Relaxed structures: ZrMo3C2N2

Films of ZrMo3C2N2 with (010) faces were cut to different thicknesses. Each has the bulk's composition, and bare surfaces. Indices refer to the conventional cell of the ordered crystal (C2/m). The in-plane lattice was held at the bulk's, and all atoms relaxed.

The (010) surface of ZrMo3C2N2 (C2/m), 4.4 Å film, relaxed in r2SCAN:
24
Lattice="11.3818 -0.0035 0 -0.0031 5.1228 0 0 0 15.9446" pbc="T T F"
N 4.358 1.417 5.938
N 7.02 3.702 5.938
Zr -0.002 2.561 6.397
C 9.844 0.964 6.56
C 1.535 4.155 6.56
Mo 2.883 2.379 6.718
Mo 5.689 2.56 6.653
Mo 8.496 2.74 6.718
Mo 0 0 7.972
Zr 5.691 -0.002 7.972
Mo 8.695 0.253 7.972
N 1.35 1.645 7.972
C 7.179 1.687 7.972
C 4.2 3.432 7.972
N 10.029 3.475 7.972
Mo 2.683 4.866 7.972
Mo 2.883 2.379 9.226
Mo 8.496 2.74 9.226
Mo 5.689 2.56 9.292
C 9.844 0.964 9.384
C 1.535 4.155 9.384
Zr -0.002 2.561 9.547
N 4.358 1.417 10.006
N 7.02 3.702 10.006

The (010) surface of ZrMo3C2N2 (C2/m), 4.4 Å film, relaxed in PBEsol:
24
Lattice="11.3877 0.0002 0 -0.0014 5.0671 0 0 0 15.9446" pbc="T T F"
Zr -0.001 2.534 6.436
N 4.262 1.12 6.522
N 7.125 3.948 6.522
C 9.848 0.896 6.602
C 1.538 4.171 6.602
Mo 2.83 2.501 6.713
Mo 5.693 2.534 6.732
Mo 8.557 2.567 6.713
Mo 0 0 7.972
Zr 5.694 0 7.972
Mo 8.57 0.05 7.972
N 1.381 1.709 7.972
C 7.195 1.666 7.972
C 4.192 3.401 7.972
N 10.005 3.358 7.972
Mo 2.816 5.017 7.972
Mo 2.83 2.501 9.232
Mo 5.693 2.534 9.212
Mo 8.557 2.567 9.232
C 9.848 0.896 9.343
C 1.538 4.171 9.343
N 4.262 1.12 9.423
N 7.125 3.948 9.423
Zr -0.001 2.534 9.509

The (010) surface of ZrMo3C2N2 (C2/m), 5.9 Å film, relaxed in r2SCAN:
32
Lattice="11.3818 -0.0035 0 -0.0031 5.1228 0 0 0 17.4169" pbc="T T F"
Zr -0.002 2.561 6.341
C 9.84 0.953 6.562
N 4.242 1.085 6.65
N 7.136 4.034 6.65
C 1.539 4.166 6.562
Mo 2.823 2.522 6.87
Mo 5.689 2.56 6.861
Mo 8.556 2.597 6.87
Mo 0 0 7.85
Mo 8.543 0.074 7.823
N 1.296 1.629 7.767
N 10.083 3.491 7.767
Mo 2.836 5.045 7.823
Zr 5.691 -0.002 7.856
C 7.156 1.699 8.021
C 4.223 3.42 8.021
C 9.915 0.857 9.396
C 1.464 4.262 9.396
N 4.393 0.931 9.65
Mo 8.528 2.482 9.594
Zr -0.002 2.561 9.561
Mo 2.85 2.638 9.594
Mo 5.689 2.56 9.567
N 6.985 4.188 9.65
Mo 2.866 0.038 10.547
Mo 8.512 5.082 10.547
Mo 0 0 10.556
N 1.447 1.475 10.767
N 9.932 3.645 10.767
C 7.232 1.603 10.855
C 4.147 3.517 10.855
Zr 5.691 -0.002 11.076

The (010) surface of ZrMo3C2N2 (C2/m), 5.9 Å film, relaxed in PBEsol:
32
Lattice="11.3877 0.0002 0 -0.0014 5.0671 0 0 0 17.4169" pbc="T T F"
Zr -0.001 2.534 6.429
C 9.859 0.925 6.619
C 1.527 4.142 6.619
N 4.243 1.085 6.652
N 7.144 3.983 6.652
Mo 2.833 2.529 6.849
Mo 5.693 2.534 6.833
Mo 8.553 2.538 6.849
Zr 5.694 0 7.836
N 1.339 1.644 7.849
N 10.047 3.423 7.849
Mo 0 0 7.866
Mo 8.535 0.015 7.87
Mo 2.851 5.052 7.87
C 7.166 1.681 8.009
C 4.22 3.386 8.009
C 9.915 0.853 9.407
C 1.472 4.214 9.407
Mo 2.84 2.549 9.547
Mo 8.546 2.519 9.547
N 4.354 0.889 9.568
Zr -0.001 2.534 9.58
Mo 5.693 2.534 9.551
N 7.032 4.178 9.568
Mo 0 0 10.584
Mo 2.86 0.004 10.568
Mo 8.526 5.063 10.568
N 1.451 1.449 10.765
C 7.222 1.609 10.798
C 4.164 3.458 10.798
N 9.936 3.618 10.765
Zr 5.694 0 10.988

The (010) surface of ZrMo3C2N2 (C2/m), 7.4 Å film, relaxed in r2SCAN:
40
Lattice="11.3818 -0.0035 0 -0.0031 5.1228 0 0 0 18.8891" pbc="T T F"
Zr -0.002 2.561 6.315
C 9.868 0.921 6.555
N 4.223 1.102 6.554
N 7.156 4.018 6.554
C 1.511 4.198 6.555
Mo 5.689 2.56 6.704
Mo 2.78 2.506 6.767
Mo 8.598 2.613 6.767
Mo 8.559 0.116 7.813
Mo 2.82 5.003 7.813
Zr 5.691 -0.002 7.865
N 1.396 1.656 7.901
C 7.144 1.729 7.936
C 4.234 3.39 7.936
N 9.983 3.463 7.901
Mo 0 0 7.953
C 9.864 0.76 9.445
N 4.3 0.894 9.445
Mo 8.491 2.441 9.445
Zr -0.002 2.561 9.445
Mo 5.689 2.56 9.445
Mo 2.888 2.678 9.445
N 7.079 4.225 9.445
C 1.515 4.359 9.445
Mo 0 0 10.937
Zr 5.691 -0.002 11.024
N 1.396 1.656 10.989
C 7.144 1.729 10.953
C 4.234 3.39 10.953
N 9.983 3.463 10.989
Mo 8.559 0.116 11.077
Mo 2.82 5.003 11.077
Mo 2.78 2.506 12.122
Mo 8.598 2.613 12.122
Mo 5.689 2.56 12.186
C 9.868 0.921 12.334
N 4.223 1.102 12.335
N 7.156 4.018 12.335
C 1.511 4.198 12.334
Zr -0.002 2.561 12.575

The (010) surface of ZrMo3C2N2 (C2/m), 7.4 Å film, relaxed in PBEsol:
40
Lattice="11.3877 0.0002 0 -0.0014 5.0671 0 0 0 18.8891" pbc="T T F"
Zr -0.001 2.534 6.378
C 9.869 0.905 6.6
N 4.233 1.089 6.611
N 7.154 3.979 6.611
C 1.518 4.162 6.6
Mo 5.693 2.534 6.707
Mo 2.804 2.517 6.769
Mo 8.583 2.551 6.769
Mo 0 0 7.946
Zr 5.694 0 7.874
Mo 8.551 0.049 7.857
N 1.408 1.663 7.918
N 9.978 3.404 7.918
Mo 2.835 5.019 7.857
C 7.154 1.708 7.965
C 4.233 3.359 7.965
C 9.884 0.753 9.445
N 4.286 0.89 9.445
Zr -0.001 2.534 9.445
Mo 5.693 2.534 9.445
Mo 8.523 2.456 9.445
Mo 2.863 2.611 9.445
N 7.1 4.177 9.445
C 1.502 4.314 9.445
Mo 0 0 10.944
C 7.154 1.708 10.924
C 4.233 3.359 10.924
Zr 5.694 0 11.015
Mo 8.551 0.049 11.033
N 1.408 1.663 10.972
N 9.978 3.404 10.972
Mo 2.835 5.019 11.033
Mo 2.804 2.517 12.12
Mo 8.583 2.551 12.12
Mo 5.693 2.534 12.182
C 9.869 0.905 12.289
N 4.233 1.089 12.278
N 7.154 3.979 12.278
C 1.518 4.162 12.289
Zr -0.001 2.534 12.511
